Relaxed structures from a DFT study of interstitial Li in BP (F-43m)

They can include metastable forms and reference structures, such as a clean host or a free molecule. Learned potentials proposed many of the starting structures, and made any amorphous part.

A periodic cell (B27LiP27, charge +1), relaxed in r2SCAN:
55
Lattice="-6.8043 0 6.8043 0 6.8043 6.8043 -6.8043 6.8043 0" pbc="T T T"
B -2.25 0.019 2.253
B -4.524 2.279 2.26
B -6.784 4.552 2.254
P -3.391 3.411 3.386
P -5.659 5.677 3.387
P -7.929 7.949 3.387
B -4.536 0.02 4.539
B -6.784 2.266 4.539
B -2.258 2.279 4.527
B -4.524 4.543 4.527
B -6.794 6.812 4.523
B -9.039 4.571 4.555
B -4.548 9.058 4.555
P -5.657 3.411 5.652
P -7.917 5.69 5.662
P -3.392 5.677 5.652
P -5.671 7.936 5.661
P -10.195 7.95 5.652
P -7.929 10.215 5.652
B -6.793 0.009 6.802
B -9.052 2.267 6.808
B -4.533 2.27 6.788
B -6.794 4.541 6.793
B -11.34 4.555 6.808
B -2.25 4.552 6.788
B -9.066 6.813 6.793
B -4.52 6.815 6.793
B -6.792 9.087 6.793
P -7.928 3.413 7.922
P -10.193 5.678 7.923
P -5.673 5.693 7.904
P -12.463 7.948 7.923
P -7.914 7.934 7.904
P -3.393 7.948 7.924
P -10.196 10.215 7.875
P -5.659 10.214 7.924
P -7.928 12.483 7.924
B -4.558 4.578 9.033
B -9.029 9.047 9.033
B -6.803 2.27 9.057
B -9.063 4.543 9.065
B -11.337 6.802 9.058
B -6.793 6.814 9.067
P -7.929 5.677 10.187
P -10.192 7.895 10.19
P -5.657 7.95 10.187
P -12.513 10.219 10.19
Li -10.192 10.218 10.202
P -7.875 10.208 10.19
P -10.202 12.538 10.19
B -6.802 4.555 11.342
B -9.051 6.804 11.342
P -7.925 7.945 12.463
P -10.193 10.219 12.515
P -12.466 12.486 12.462

A periodic cell (B64LiP64, charge +1), relaxed in r2SCAN:
129
Lattice="-9.0723 0 9.0723 0 9.0723 9.0723 -9.0723 9.0723 0" pbc="T T T"
B -0.002 0.002 0.001
B -2.268 2.268 0
B -4.526 4.528 0.013
B -6.813 6.815 0.013
B -2.265 0.003 2.265
B -4.534 2.27 2.267
B -0.003 2.265 2.264
B -6.804 4.537 2.272
B -2.268 4.533 2.269
B -9.07 6.808 2.268
B -4.537 6.804 2.272
B -6.807 9.073 2.269
P -3.404 3.403 3.403
P -5.67 5.669 3.405
P -7.935 7.936 3.404
P -10.206 10.206 3.404
B -4.526 0.016 4.525
B -6.803 2.271 4.537
B -2.268 2.269 4.533
B -9.069 4.538 4.537
B -4.536 4.536 4.537
B -0.014 4.526 4.527
B -11.325 6.815 4.526
B -6.804 6.803 4.537
B -2.272 6.802 4.537
B -9.071 9.072 4.533
B -4.538 9.068 4.538
B -6.814 11.327 4.527
P -5.67 3.404 5.671
P -7.936 5.67 5.672
P -3.405 5.669 5.672
P -10.199 7.942 5.671
P -5.671 7.935 5.672
P -12.47 10.213 5.671
P -7.942 10.2 5.671
P -10.212 12.471 5.671
B -6.813 0.015 6.814
B -9.073 2.268 6.807
B -4.535 2.272 6.804
B -11.327 4.529 6.813
B -6.804 4.536 6.805
B -2.271 4.536 6.804
B -13.579 6.835 6.835
B -9.069 6.805 6.804
B -4.537 6.803 6.805
B -0.016 6.815 6.815
B -11.335 9.078 6.801
B -6.805 9.069 6.804
B -2.268 9.073 6.807
B -9.075 11.338 6.801
B -4.527 11.325 6.814
B -6.836 13.578 6.832
P -7.938 3.402 7.936
P -10.199 5.672 7.941
P -5.67 5.67 7.937
P -7.939 7.939 7.941
P -3.404 7.937 7.936
P -14.741 10.214 7.941
P -10.205 10.207 7.94
P -5.672 10.198 7.941
P -12.474 12.474 7.94
P -10.214 14.741 7.942
P -12.458 7.955 7.953
P -7.954 12.459 7.956
B -6.808 2.269 9.072
B -9.073 4.533 9.072
B -4.537 4.537 9.07
B -11.338 6.8 9.075
B -6.804 6.803 9.07
B -2.269 6.809 9.072
B -13.613 9.075 9.076
B -9.072 9.073 9.074
B -4.532 9.073 9.072
B -11.34 11.341 9.074
B -6.8 11.337 9.076
B -9.076 13.614 9.077
P -10.208 3.401 10.205
P -12.471 5.671 10.214
P -7.942 5.67 10.2
P -14.742 7.941 10.214
P -10.207 7.937 10.206
P -5.671 7.942 10.199
P -17.01 10.205 10.206
P -12.475 10.205 10.206
P -7.938 10.207 10.207
P -3.402 10.207 10.206
P -14.742 12.471 10.2
P -10.206 12.475 10.207
P -5.671 12.474 10.212
P -12.471 14.742 10.199
P -7.939 14.742 10.213
P -10.205 17.01 10.207
B -6.814 4.526 11.327
B -9.076 6.801 11.336
B -4.525 6.816 11.325
B -11.341 9.072 11.341
B -6.801 9.076 11.337
B -13.613 11.337 11.337
B -9.072 11.341 11.341
B -11.337 13.613 11.337
P -14.742 14.744 12.418
P -10.213 5.671 12.472
P -12.474 7.939 12.475
P -7.956 7.955 12.458
P -14.742 10.2 12.473
P -10.207 10.206 12.475
P -5.671 10.214 12.47
P -17.014 12.47 12.471
P -12.457 12.457 12.457
P -7.939 12.474 12.475
P -10.199 14.742 12.47
P -12.47 17.015 12.472
B -6.835 6.835 13.576
B -9.076 9.077 13.613
B -11.337 11.337 13.614
B -13.578 13.579 13.576
P -10.214 7.941 14.741
P -12.472 10.199 14.741
P -7.941 10.214 14.742
P -14.741 12.421 14.742
P -10.2 12.473 14.742
P -17.066 14.745 14.742
Li -14.742 14.742 14.743
P -12.421 14.744 14.74
P -14.742 17.066 14.741
P -10.207 10.206 17.011
P -12.473 12.473 17.01
P -17.013 17.014 17.012
P -14.744 14.742 17.064

A periodic cell (B27LiP27, charge +1), relaxed in HSE06:
55
Lattice="-6.8043 0 6.8043 0 6.8043 6.8043 -6.8043 6.8043 0" pbc="T T T"
B -2.25 0.019 2.253
B -4.524 2.279 2.26
B -6.784 4.552 2.254
P -3.391 3.411 3.386
P -5.659 5.677 3.387
P -7.929 7.949 3.387
B -4.536 0.02 4.539
B -6.784 2.266 4.539
B -2.258 2.279 4.527
B -4.524 4.543 4.527
B -6.794 6.812 4.523
B -9.039 4.571 4.555
B -4.548 9.058 4.555
P -5.657 3.411 5.652
P -7.917 5.69 5.662
P -3.392 5.677 5.652
P -5.671 7.936 5.661
P -10.195 7.95 5.652
P -7.929 10.215 5.652
B -6.793 0.009 6.802
B -9.052 2.267 6.808
B -4.533 2.27 6.788
B -6.794 4.541 6.793
B -11.34 4.555 6.808
B -2.25 4.552 6.788
B -9.066 6.813 6.793
B -4.52 6.815 6.793
B -6.792 9.087 6.793
P -7.928 3.413 7.922
P -10.193 5.678 7.923
P -5.673 5.693 7.904
P -12.463 7.948 7.923
P -7.914 7.934 7.904
P -3.393 7.948 7.924
P -10.196 10.215 7.875
P -5.659 10.214 7.924
P -7.928 12.483 7.924
B -4.558 4.578 9.033
B -9.029 9.047 9.033
B -6.803 2.27 9.057
B -9.063 4.543 9.065
B -11.337 6.802 9.058
B -6.793 6.814 9.067
P -7.929 5.677 10.187
P -10.192 7.895 10.19
P -5.657 7.95 10.187
P -12.513 10.219 10.19
Li -10.192 10.218 10.202
P -7.875 10.208 10.19
P -10.202 12.538 10.19
B -6.802 4.555 11.342
B -9.051 6.804 11.342
P -7.925 7.945 12.463
P -10.193 10.219 12.515
P -12.466 12.486 12.462

A periodic cell (B27LiP27, net moment 1 μB), relaxed in HSE06:
55
Lattice="-6.8043 0 6.8043 0 6.8043 6.8043 -6.8043 6.8043 0" pbc="T T T"
B -2.248 0.02 2.257
B -4.524 2.279 2.262
B -6.784 4.554 2.256
P -3.391 3.411 3.384
P -5.657 5.678 3.385
P -7.929 7.949 3.385
B -4.536 0.019 4.54
B -6.783 2.267 4.54
B -2.258 2.279 4.53
B -4.524 4.543 4.53
B -6.794 6.813 4.526
B -9.035 4.572 4.558
B -4.551 9.055 4.558
P -5.657 3.412 5.65
P -3.392 5.677 5.65
P -10.194 7.95 5.65
P -7.929 10.215 5.65
P -7.917 5.69 5.66
P -5.671 7.936 5.659
B -6.793 0.009 6.803
B -9.052 2.268 6.81
B -4.534 2.268 6.791
B -6.794 4.541 6.797
B -11.34 4.554 6.81
B -2.248 4.554 6.792
B -9.065 6.813 6.797
B -4.521 6.815 6.796
B -6.792 9.086 6.796
P -7.929 3.413 7.919
P -10.193 5.678 7.919
P -5.672 5.693 7.902
P -12.463 7.948 7.921
P -7.914 7.935 7.902
P -3.393 7.948 7.921
P -10.196 10.215 7.874
P -5.659 10.214 7.921
P -7.927 12.484 7.92
B -4.56 4.579 9.039
B -9.027 9.047 9.039
B -6.804 2.269 9.06
B -9.063 4.543 9.067
B -11.338 6.802 9.06
B -6.793 6.814 9.069
P -7.929 5.677 10.184
P -10.192 7.894 10.186
P -5.656 7.95 10.183
P -12.514 10.219 10.186
Li -10.194 10.216 10.202
P -7.876 10.211 10.187
P -10.2 12.537 10.187
B -6.803 4.555 11.344
B -9.051 6.804 11.344
P -7.926 7.945 12.459
P -10.195 10.216 12.51
P -12.465 12.485 12.458

A periodic cell (B27LiP27, charge +1), relaxed in DD-RSH-CAM:
55
Lattice="-6.8043 0 6.8043 0 6.8043 6.8043 -6.8043 6.8043 0" pbc="T T T"
B -2.25 0.019 2.253
B -4.524 2.279 2.26
B -6.784 4.552 2.254
P -3.391 3.411 3.386
P -5.659 5.677 3.387
P -7.929 7.949 3.387
B -4.536 0.02 4.539
B -6.784 2.266 4.539
B -2.258 2.279 4.527
B -4.524 4.543 4.527
B -6.794 6.812 4.523
B -9.039 4.571 4.555
B -4.548 9.058 4.555
P -5.657 3.411 5.652
P -7.917 5.69 5.662
P -3.392 5.677 5.652
P -5.671 7.936 5.661
P -10.195 7.95 5.652
P -7.929 10.215 5.652
B -6.793 0.009 6.802
B -9.052 2.267 6.808
B -4.533 2.27 6.788
B -6.794 4.541 6.793
B -11.34 4.555 6.808
B -2.25 4.552 6.788
B -9.066 6.813 6.793
B -4.52 6.815 6.793
B -6.792 9.087 6.793
P -7.928 3.413 7.922
P -10.193 5.678 7.923
P -5.673 5.693 7.904
P -12.463 7.948 7.923
P -7.914 7.934 7.904
P -3.393 7.948 7.924
P -10.196 10.215 7.875
P -5.659 10.214 7.924
P -7.928 12.483 7.924
B -4.558 4.578 9.033
B -9.029 9.047 9.033
B -6.803 2.27 9.057
B -9.063 4.543 9.065
B -11.337 6.802 9.058
B -6.793 6.814 9.067
P -7.929 5.677 10.187
P -10.192 7.895 10.19
P -5.657 7.95 10.187
P -12.513 10.219 10.19
Li -10.192 10.218 10.202
P -7.875 10.208 10.19
P -10.202 12.538 10.19
B -6.802 4.555 11.342
B -9.051 6.804 11.342
P -7.925 7.945 12.463
P -10.193 10.219 12.515
P -12.466 12.486 12.462

A periodic cell (B27LiP27, net moment 1 μB), relaxed in DD-RSH-CAM:
55
Lattice="-6.8043 0 6.8043 0 6.8043 6.8043 -6.8043 6.8043 0" pbc="T T T"
B -2.248 0.02 2.257
B -4.524 2.279 2.262
B -6.784 4.554 2.256
P -3.391 3.411 3.384
P -5.657 5.678 3.385
P -7.929 7.949 3.385
B -4.536 0.019 4.54
B -6.783 2.267 4.54
B -2.258 2.279 4.53
B -4.524 4.543 4.53
B -6.794 6.813 4.526
B -9.035 4.572 4.558
B -4.551 9.055 4.558
P -5.657 3.412 5.65
P -3.392 5.677 5.65
P -10.194 7.95 5.65
P -7.929 10.215 5.65
P -7.917 5.69 5.66
P -5.671 7.936 5.659
B -6.793 0.009 6.803
B -9.052 2.268 6.81
B -4.534 2.268 6.791
B -6.794 4.541 6.797
B -11.34 4.554 6.81
B -2.248 4.554 6.792
B -9.065 6.813 6.797
B -4.521 6.815 6.796
B -6.792 9.086 6.796
P -7.929 3.413 7.919
P -10.193 5.678 7.919
P -5.672 5.693 7.902
P -12.463 7.948 7.921
P -7.914 7.935 7.902
P -3.393 7.948 7.921
P -10.196 10.215 7.874
P -5.659 10.214 7.921
P -7.927 12.484 7.92
B -4.56 4.579 9.039
B -9.027 9.047 9.039
B -6.804 2.269 9.06
B -9.063 4.543 9.067
B -11.338 6.802 9.06
B -6.793 6.814 9.069
P -7.929 5.677 10.184
P -10.192 7.894 10.186
P -5.656 7.95 10.183
P -12.514 10.219 10.186
Li -10.194 10.216 10.202
P -7.876 10.211 10.187
P -10.2 12.537 10.187
B -6.803 4.555 11.344
B -9.051 6.804 11.344
P -7.926 7.945 12.459
P -10.195 10.216 12.51
P -12.465 12.485 12.458
